Relaxed structures: MgZn2Se2Te

In MgZn2Se2Te, every Mg atom was replaced by Be, Cd or Pb. Each began in the structure of MgZn2Se2Te, and the atoms and the lattice relaxed within its symmetry.

MgZn2Se2Te (P3m1), relaxed in HSE06 (VASP):
{"group": "P3m1", "cell": {"a": 4.192, "c": 20.646}, "sites": [["Mg", "1a", 0, 0, 0.9864], ["Mg", "1b", "1/3", "2/3", 0.6643], ["Se", "1a", 0, 0, 0.3833], ["Se", "1a", 0, 0, 0.8618], ["Se", "1b", "1/3", "2/3", 0.5395], ["Se", "1c", "2/3", "1/3", 0.7055], ["Te", "1b", "1/3", "2/3", 0.0439], ["Te", "1c", "2/3", "1/3", 0.2187], ["Zn", "1a", 0, 0, 0.5028], ["Zn", "1b", "1/3", "2/3", 0.1717], ["Zn", "1c", "2/3", "1/3", 0.3473], ["Zn", "1c", "2/3", "1/3", 0.8249]]}

MgZn2Se2Te (P3m1), relaxed in PBEsol (Quantum ESPRESSO):
{"group": "P3m1", "cell": {"a": 4.149, "c": 20.498}, "sites": [["Mg", "1a", 0, 0, 0.9863], ["Mg", "1b", "1/3", "2/3", 0.6634], ["Se", "1a", 0, 0, 0.383], ["Se", "1a", 0, 0, 0.8609], ["Se", "1b", "1/3", "2/3", 0.5379], ["Se", "1c", "2/3", "1/3", 0.7059], ["Te", "1b", "1/3", "2/3", 0.0456], ["Te", "1c", "2/3", "1/3", 0.2196], ["Zn", "1a", 0, 0, 0.5021], ["Zn", "1b", "1/3", "2/3", 0.1727], ["Zn", "1c", "2/3", "1/3", 0.3477], ["Zn", "1c", "2/3", "1/3", 0.8248]]}

BeZn2Se2Te (P3m1), relaxed in HSE06 (VASP):
{"group": "P3m1", "cell": {"a": 4.013, "c": 19.693}, "sites": [["Be", "1a", 0, 0, 0.9822], ["Be", "1b", "1/3", "2/3", 0.6692], ["Se", "1a", 0, 0, 0.3896], ["Se", "1a", 0, 0, 0.8698], ["Se", "1b", "1/3", "2/3", 0.557], ["Se", "1c", "2/3", "1/3", 0.7017], ["Te", "1b", "1/3", "2/3", 0.0234], ["Te", "1c", "2/3", "1/3", 0.2127], ["Zn", "1a", 0, 0, 0.5144], ["Zn", "1b", "1/3", "2/3", 0.1567], ["Zn", "1c", "2/3", "1/3", 0.3466], ["Zn", "1c", "2/3", "1/3", 0.8268]]}

BeZn2Se2Te (P3m1), relaxed in PBEsol (Quantum ESPRESSO):
{"group": "P3m1", "cell": {"a": 3.978, "c": 19.493}, "sites": [["Be", "1a", 0, 0, 0.9824], ["Be", "1b", "1/3", "2/3", 0.6696], ["Se", "1a", 0, 0, 0.3895], ["Se", "1a", 0, 0, 0.8691], ["Se", "1b", "1/3", "2/3", 0.5563], ["Se", "1c", "2/3", "1/3", 0.7014], ["Te", "1b", "1/3", "2/3", 0.0238], ["Te", "1c", "2/3", "1/3", 0.2132], ["Zn", "1a", 0, 0, 0.5141], ["Zn", "1b", "1/3", "2/3", 0.1569], ["Zn", "1c", "2/3", "1/3", 0.3471], ["Zn", "1c", "2/3", "1/3", 0.8265]]}

BeZn2Se2Te (P3m1), relaxed in r2SCAN (VASP):
{"group": "P3m1", "cell": {"a": 4.007, "c": 19.622}, "sites": [["Be", "1a", 0, 0, 0.9824], ["Be", "1b", "1/3", "2/3", 0.6689], ["Se", "1a", 0, 0, 0.3894], ["Se", "1a", 0, 0, 0.8691], ["Se", "1b", "1/3", "2/3", 0.5559], ["Se", "1c", "2/3", "1/3", 0.7017], ["Te", "1b", "1/3", "2/3", 0.0245], ["Te", "1c", "2/3", "1/3", 0.2132], ["Zn", "1a", 0, 0, 0.5139], ["Zn", "1b", "1/3", "2/3", 0.1575], ["Zn", "1c", "2/3", "1/3", 0.3471], ["Zn", "1c", "2/3", "1/3", 0.8264]]}

CdZn2Se2Te (P3m1), relaxed in HSE06 (VASP):
{"group": "P3m1", "cell": {"a": 4.227, "c": 20.901}, "sites": [["Cd", "1a", 0, 0, 0.9874], ["Cd", "1b", "1/3", "2/3", 0.6618], ["Se", "1a", 0, 0, 0.3816], ["Se", "1a", 0, 0, 0.8611], ["Se", "1b", "1/3", "2/3", 0.5348], ["Se", "1c", "2/3", "1/3", 0.7087], ["Te", "1b", "1/3", "2/3", 0.0481], ["Te", "1c", "2/3", "1/3", 0.2196], ["Zn", "1a", 0, 0, 0.4997], ["Zn", "1b", "1/3", "2/3", 0.1742], ["Zn", "1c", "2/3", "1/3", 0.3466], ["Zn", "1c", "2/3", "1/3", 0.8264]]}

CdZn2Se2Te (P3m1), relaxed in PBEsol (Quantum ESPRESSO):
{"group": "P3m1", "cell": {"a": 4.177, "c": 20.71}, "sites": [["Cd", "1a", 0, 0, 0.986], ["Cd", "1b", "1/3", "2/3", 0.661], ["Se", "1a", 0, 0, 0.3818], ["Se", "1a", 0, 0, 0.8603], ["Se", "1b", "1/3", "2/3", 0.5342], ["Se", "1c", "2/3", "1/3", 0.7088], ["Te", "1b", "1/3", "2/3", 0.0488], ["Te", "1c", "2/3", "1/3", 0.2204], ["Zn", "1a", 0, 0, 0.5], ["Zn", "1b", "1/3", "2/3", 0.1748], ["Zn", "1c", "2/3", "1/3", 0.3476], ["Zn", "1c", "2/3", "1/3", 0.8263]]}

CdZn2Se2Te (P3m1), relaxed in r2SCAN (VASP):
{"group": "P3m1", "cell": {"a": 4.21, "c": 20.825}, "sites": [["Cd", "1a", 0, 0, 0.9871], ["Cd", "1b", "1/3", "2/3", 0.6612], ["Se", "1a", 0, 0, 0.3816], ["Se", "1a", 0, 0, 0.8606], ["Se", "1b", "1/3", "2/3", 0.534], ["Se", "1c", "2/3", "1/3", 0.7089], ["Te", "1b", "1/3", "2/3", 0.049], ["Te", "1c", "2/3", "1/3", 0.2201], ["Zn", "1a", 0, 0, 0.4995], ["Zn", "1b", "1/3", "2/3", 0.1749], ["Zn", "1c", "2/3", "1/3", 0.3468], ["Zn", "1c", "2/3", "1/3", 0.8264]]}

PbZn2Se2Te (P3m1), unstable to distortion according to a learned potential, relaxed in PBEsol (Quantum ESPRESSO):
{"group": "P3m1", "cell": {"a": 4.127, "c": 23.131}, "sites": [["Pb", "1a", 0, 0, 0.9951], ["Pb", "1b", "1/3", "2/3", 0.652], ["Se", "1a", 0, 0, 0.3736], ["Se", "1a", 0, 0, 0.8556], ["Se", "1b", "1/3", "2/3", 0.5121], ["Se", "1c", "2/3", "1/3", 0.7181], ["Te", "1b", "1/3", "2/3", 0.0729], ["Te", "1c", "2/3", "1/3", 0.2285], ["Zn", "1a", 0, 0, 0.4821], ["Zn", "1b", "1/3", "2/3", 0.1884], ["Zn", "1c", "2/3", "1/3", 0.3452], ["Zn", "1c", "2/3", "1/3", 0.8265]]}

PbZn2Se2Te (P3m1), unstable to distortion according to a learned potential, relaxed in r2SCAN (VASP):
{"group": "P3m1", "cell": {"a": 4.159, "c": 23.405}, "sites": [["Pb", "1a", 0, 0, 0.9963], ["Pb", "1b", "1/3", "2/3", 0.6525], ["Se", "1a", 0, 0, 0.373], ["Se", "1a", 0, 0, 0.855], ["Se", "1b", "1/3", "2/3", 0.5111], ["Se", "1c", "2/3", "1/3", 0.7181], ["Te", "1b", "1/3", "2/3", 0.0734], ["Te", "1c", "2/3", "1/3", 0.2281], ["Zn", "1a", 0, 0, 0.4817], ["Zn", "1b", "1/3", "2/3", 0.1891], ["Zn", "1c", "2/3", "1/3", 0.3451], ["Zn", "1c", "2/3", "1/3", 0.8264]]}

CdZn2Se2Te (P3m1), held on the lattice of MgZn2Se2Te, relaxed in HSE06 (VASP):
{"group": "P3m1", "cell": {"a": 4.192, "c": 20.646}, "sites": [["Cd", "1a", 0, 0, 0.987], ["Cd", "1b", "1/3", "2/3", 0.6616], ["Se", "1a", 0, 0, 0.3815], ["Se", "1a", 0, 0, 0.8605], ["Se", "1b", "1/3", "2/3", 0.5343], ["Se", "1c", "2/3", "1/3", 0.7085], ["Te", "1b", "1/3", "2/3", 0.0483], ["Te", "1c", "2/3", "1/3", 0.2199], ["Zn", "1a", 0, 0, 0.5001], ["Zn", "1b", "1/3", "2/3", 0.1745], ["Zn", "1c", "2/3", "1/3", 0.3472], ["Zn", "1c", "2/3", "1/3", 0.8267]]}

CdZn2Se2Te (P3m1), held on the lattice of MgZn2Se2Te, relaxed in PBEsol (Quantum ESPRESSO):
{"group": "P3m1", "cell": {"a": 4.149, "c": 20.498}, "sites": [["Cd", "1a", 0, 0, 0.9857], ["Cd", "1b", "1/3", "2/3", 0.6609], ["Se", "1a", 0, 0, 0.3817], ["Se", "1a", 0, 0, 0.8598], ["Se", "1b", "1/3", "2/3", 0.5338], ["Se", "1c", "2/3", "1/3", 0.7087], ["Te", "1b", "1/3", "2/3", 0.0488], ["Te", "1c", "2/3", "1/3", 0.2206], ["Zn", "1a", 0, 0, 0.5004], ["Zn", "1b", "1/3", "2/3", 0.175], ["Zn", "1c", "2/3", "1/3", 0.3481], ["Zn", "1c", "2/3", "1/3", 0.8265]]}

CdZn2Se2Te (P3m1), held on the lattice of MgZn2Se2Te, relaxed in r2SCAN (VASP):
{"group": "P3m1", "cell": {"a": 4.176, "c": 20.568}, "sites": [["Cd", "1a", 0, 0, 0.9869], ["Cd", "1b", "1/3", "2/3", 0.6612], ["Se", "1a", 0, 0, 0.3814], ["Se", "1a", 0, 0, 0.8602], ["Se", "1b", "1/3", "2/3", 0.5336], ["Se", "1c", "2/3", "1/3", 0.709], ["Te", "1b", "1/3", "2/3", 0.049], ["Te", "1c", "2/3", "1/3", 0.2201], ["Zn", "1a", 0, 0, 0.4997], ["Zn", "1b", "1/3", "2/3", 0.1749], ["Zn", "1c", "2/3", "1/3", 0.3471], ["Zn", "1c", "2/3", "1/3", 0.827]]}
